Monoclinic YCuS2 from first principles

This crystal was modelled from YCuSe2 (C2/m; itself a constructed crystal) by replacing Se by S.

How was it computed?
Structure relaxed by HSE06 in our DFT code. Relaxed separately: r2SCAN (our DFT code) and the machine-learned potential PET-OMAD-S.

Computing times, on virtual CPUs of a shared AMD EPYC server
Method | k-points | One run
HSE06 (our DFT code) | 4×3×4 | 1.7 min on 1 CPU
r2SCAN (our DFT code) | 6×4×6 | 63 s on 1 CPU
SCAN (VASP) | 6×4×6 | not given
mTASK (VASP) | 6×4×6 | not given
HSE12s (our DFT code) | 4×3×4 | 72 s on 1 CPU
PET-OMAD-S | n/a | under 1 s on 1 CPU
One run is the wall time to compute the 8-atom cell from scratch, at fixed geometry with those k-points, plus any analysis of its bands, orbitals and charges, which differs between methods. Semilocal runs correct the energies, forces and stresses of HSE06 (our DFT code) and HSE12s (our DFT code) for a coarse k-mesh, and a single run's time leaves them out.

The formation energy's elemental references include the S8 molecule. The HSE06 k-mesh is coarse, which can put its gap about 0.05 eV off.

What does the calculation predict?
Band gap (eV): HSE06 gives 2.55, r2SCAN gives 1.74
Formation energy (eV/atom): HSE06 gives −1.618, r2SCAN gives −1.634, PET-OMAD-S gives −1.450
Volume per atom (Å³): HSE06 gives 20.82, r2SCAN gives 20.52, PET-OMAD-S gives 19.76
Bulk modulus (GPa): HSE06 gives 65, r2SCAN gives 70, PET-OMAD-S gives 71
Harmonic-mean electron mass (m_e): HSE06 gives 0.826

In HSE06 the gap is direct.

What has been measured?
A sample of this composition has been made, with a cell that fits Pnma (Lauxmann-Melchinger, 2006).

What is known of its stability?
At 0 K, PBEsol in our DFT code finds no imaginary vibration at the zone centre.

Where are the atoms?
data_YCuS2
_symmetry_space_group_name_H-M 'C2/m'
_symmetry_Int_Tables_number 12
_cell_length_a 14.097
_cell_length_b 3.919
_cell_length_c 6.907
_cell_angle_alpha 90
_cell_angle_beta 119.22
_cell_angle_gamma 90
loop_
_atom_site_label
_atom_site_fract_x
_atom_site_fract_y
_atom_site_fract_z
Cu1 0.0573 0 0.7287
S1 0.1321 0 0.4756
S2 0.3762 0 0.0561
Y1 0.2437 0 0.2415